Bi3SbAsSe2 (P-1)

Bi3SbAsSe2 was derived from Bi3Sb2Te2 (C2/m) by replacing Te by Se, then replacing 50% of the Sb by As in an ordered pattern.

Method
VASP relaxed the cell in PBEsol, with PBE PAW potentials (As, Se, Sb, Bi_d), a 450 eV cutoff, Gaussian smearing of 0.1 eV. A copy was also relaxed with the machine-learned potential PET-MAD-S 1.6 and r2SCAN (VASP).

Computing times, on virtual CPUs of a shared Intel Xeon server
Method | k-points | One run
PBEsol (VASP) | 5×5×5 | 4 min on 8 CPUs
OFR2 (VASP) | 5×5×5 | 3.9 min on 12 CPUs
r2SCAN (VASP) | 5×5×5 | 4.5 min on 16 CPUs
PET-MAD-S 1.6 | n/a | under 1 s on 1 CPU
One run is the wall time to compute the 14-atom cell from scratch, at fixed geometry with those k-points, plus any analysis of its bands, orbitals and charges, which differs between methods.

The density of states is a broadened average over interpolated bands, and can be 20% or more from the value at the Fermi level itself. The k-mesh alone can make changes of about 3% in the density of states, so its trend here is hardly resolved.

Structure
The crystal is triclinic (P-1). Its primitive cell in extended XYZ format, in Å:
14
Lattice="7.2496 -2.1284 0.021 -2.4038 4.2527 6.7014 -2.4022 -4.2557 6.7039" pbc="T T T"
Sb -0.007 -0.023 3.095
Sb 2.451 -2.108 10.332
As -2.156 0.02 9.697
As 4.6 -2.151 3.73
Se 2.831 0.002 6.506
Se 2.832 -4.262 6.623
Se -0.387 -2.134 6.92
Se -0.389 2.131 6.803
Bi 0 0 0
Bi -2.403 -0.002 6.703
Bi 3.494 -0.067 2.189
Bi 1.116 0.062 8.79
Bi -1.05 -2.064 11.237
Bi 1.328 -2.194 4.636

Stability
At 0 K, PET-MAD-S 1.6 finds no imaginary vibration at the zone centre. Its PBEsol energy of mixing from Bi3Sb2Se2 and Bi3As2Se2 in the C2/m structure is +6 meV/atom.

Properties
Property | Method and value
Formation energy (eV/atom) | PBEsol gives −0.093, PET-MAD-S 1.6 gives −0.138
Volume per atom (Å³) | PBEsol gives 29.56, PET-MAD-S 1.6 gives 31.02, r2SCAN gives 30.94
Bulk modulus (GPa) | PET-MAD-S 1.6 gives 32
Density of states within 0.4 eV of E_F (states/eV per atom) | PBEsol gives 0.33, r2SCAN gives 0.30

It has no band gap in PBEsol.